Relaxed structures: BaMg3

In BaMg3, every Mg atom was replaced by Li, Al or Zn. Each began in the structure of BaMg3, and the atoms and the lattice relaxed within its symmetry.

BaMg3 (Pmmm), relaxed in PBEsol (our DFT code):
{"group": "Pmmm", "cell": {"a": 3.632, "b": 3.716, "c": 8.77}, "sites": [["Ba", "1a", 0, 0, 0], ["Mg", "1c", 0, 0, 0.5], ["Mg", "2t", 0.5, 0.5, 0.3022]]}

BaMg3 (Pmmm), relaxed in r2SCAN (our DFT code):
{"group": "Pmmm", "cell": {"a": 3.626, "b": 3.752, "c": 8.968}, "sites": [["Ba", "1a", 0, 0, 0], ["Mg", "1c", 0, 0, 0.5], ["Mg", "2t", 0.5, 0.5, 0.3063]]}

BaMg3 (Pmmm), relaxed in MS-PBEl (VASP):
{"group": "Pmmm", "cell": {"a": 3.73, "b": 3.817, "c": 8.909}, "sites": [["Ba", "1a", 0, 0, 0], ["Mg", "1c", 0, 0, 0.5], ["Mg", "2t", 0.5, 0.5, 0.3058]]}

BaLi3 (Pmmm), relaxed in r2SCAN (our DFT code):
{"group": "Pmmm", "cell": {"a": 3.929, "b": 4.072, "c": 8.028}, "sites": [["Ba", "1a", 0, 0, 0], ["Li", "1c", 0, 0, 0.5], ["Li", "2t", 0.5, 0.5, 0.3214]]}

BaLi3 (Pmmm), relaxed in MS-PBEl (VASP):
{"group": "Pmmm", "cell": {"a": 3.968, "b": 4.086, "c": 7.955}, "sites": [["Ba", "1a", 0, 0, 0], ["Li", "1c", 0, 0, 0.5], ["Li", "2t", 0.5, 0.5, 0.3214]]}

BaAl3 (Pmmm), unstable to distortion according to a learned potential, relaxed in PBEsol (our DFT code):
{"group": "Pmmm", "cell": {"a": 3.12, "b": 3.964, "c": 7.467}, "sites": [["Al", "1c", 0, 0, 0.5], ["Al", "2t", 0.5, 0.5, 0.3199], ["Ba", "1a", 0, 0, 0]]}

BaAl3 (Pmmm), unstable to distortion according to a learned potential, relaxed in r2SCAN (our DFT code):
{"group": "Pmmm", "cell": {"a": 3.145, "b": 3.988, "c": 7.589}, "sites": [["Al", "1c", 0, 0, 0.5], ["Al", "2t", 0.5, 0.5, 0.3242], ["Ba", "1a", 0, 0, 0]]}

BaZn3 (P4/mmm), unstable to distortion according to a learned potential, relaxed in r2SCAN (our DFT code):
{"group": "P4/mmm", "cell": {"a": 3.45, "c": 7.568}, "sites": [["Ba", "1a", 0, 0, 0], ["Zn", "1b", 0, 0, 0.5], ["Zn", "2h", 0.5, 0.5, 0.3271]]}

BaZn3 (P4/mmm), unstable to distortion according to a learned potential, relaxed in MS-PBEl (VASP):
{"group": "P4/mmm", "cell": {"a": 3.517, "c": 7.439}, "sites": [["Ba", "1a", 0, 0, 0], ["Zn", "1b", 0, 0, 0.5], ["Zn", "2h", 0.5, 0.5, 0.3255]]}

BaLi3 (Pmmm), held on the lattice of BaMg3, relaxed in PBEsol (our DFT code):
{"group": "Pmmm", "cell": {"a": 3.629, "b": 3.719, "c": 8.77}, "sites": [["Ba", "1a", 0, 0, 0], ["Li", "1c", 0, 0, 0.5], ["Li", "2t", 0.5, 0.5, 0.3156]]}

BaLi3 (Pmmm), held on the lattice of BaMg3, relaxed in r2SCAN (our DFT code):
{"group": "Pmmm", "cell": {"a": 3.643, "b": 3.744, "c": 8.95}, "sites": [["Ba", "1a", 0, 0, 0], ["Li", "1c", 0, 0, 0.5], ["Li", "2t", 0.5, 0.5, 0.3183]]}

BaLi3 (Pmmm), held on the lattice of BaMg3, relaxed in MS-PBEl (VASP):
{"group": "Pmmm", "cell": {"a": 3.728, "b": 3.816, "c": 8.913}, "sites": [["Ba", "1a", 0, 0, 0], ["Li", "1c", 0, 0, 0.5], ["Li", "2t", 0.5, 0.5, 0.3207]]}
